Relaxed structures: Hf3ZrN4

A uniaxial stress strained Hf3ZrN4 along [001]. Positive strain is tensile. Indices refer to the conventional cell of the ordered crystal (C2/m). On the cubic axes of the simpler crystal in which Zr and Hf aren't told apart, [001] is of the type <211>. The atoms and the rest of the lattice relaxed, so that the only stress is the imposed one.

Hf3ZrN4 (C2/m), -2% uniaxial strain along [001], relaxed in PBEsol (VASP):
{"group": "C2/m", "cell": {"a": 10.629, "b": 3.198, "c": 5.41, "beta": 99.34}, "sites": [["Hf", "2a", 0, 0, 0], ["Hf", "4i", 0.2486, 0, 0.7485], ["N", "4i", 0.1268, 0.5, 0.881], ["N", "4i", 0.1286, 0, 0.3708], ["Zr", "2d", 0, 0.5, 0.5]]}

Hf3ZrN4 (C2/m), -1% uniaxial strain along [001], relaxed in PBEsol (VASP):
{"group": "C2/m", "cell": {"a": 10.601, "b": 3.192, "c": 5.466, "beta": 99.68}, "sites": [["Hf", "2a", 0, 0, 0], ["Hf", "4i", 0.2484, 0, 0.7481], ["N", "4i", 0.1268, 0.5, 0.8814], ["N", "4i", 0.1286, 0, 0.3704], ["Zr", "2d", 0, 0.5, 0.5]]}

Hf3ZrN4 (C2/m), +1% uniaxial strain along [001], relaxed in PBEsol (VASP):
{"group": "C2/m", "cell": {"a": 10.546, "b": 3.178, "c": 5.576, "beta": 100.33}, "sites": [["Hf", "2a", 0, 0, 0], ["Hf", "4i", 0.2479, 0, 0.7473], ["N", "4i", 0.1268, 0.5, 0.8823], ["N", "4i", 0.1284, 0, 0.3693], ["Zr", "2d", 0, 0.5, 0.5]]}

Hf3ZrN4 (C2/m), +2% uniaxial strain along [001], relaxed in PBEsol (VASP):
{"group": "C2/m", "cell": {"a": 10.519, "b": 3.172, "c": 5.631, "beta": 100.64}, "sites": [["Hf", "2a", 0, 0, 0], ["Hf", "4i", 0.2476, 0, 0.7468], ["N", "4i", 0.1268, 0.5, 0.8829], ["N", "4i", 0.1283, 0, 0.3687], ["Zr", "2d", 0, 0.5, 0.5]]}

Hf3ZrN4 (C2/m), +2% uniaxial strain along [001], other dimensions held, relaxed in PBEsol (VASP):
{"group": "C2/m", "cell": {"a": 10.58, "b": 3.185, "c": 5.631, "beta": 100.2}, "sites": [["Hf", "2a", 0, 0, 0], ["Hf", "4i", 0.2477, 0, 0.7469], ["N", "4i", 0.1269, 0.5, 0.8828], ["N", "4i", 0.1284, 0, 0.3689], ["Zr", "2d", 0, 0.5, 0.5]]}
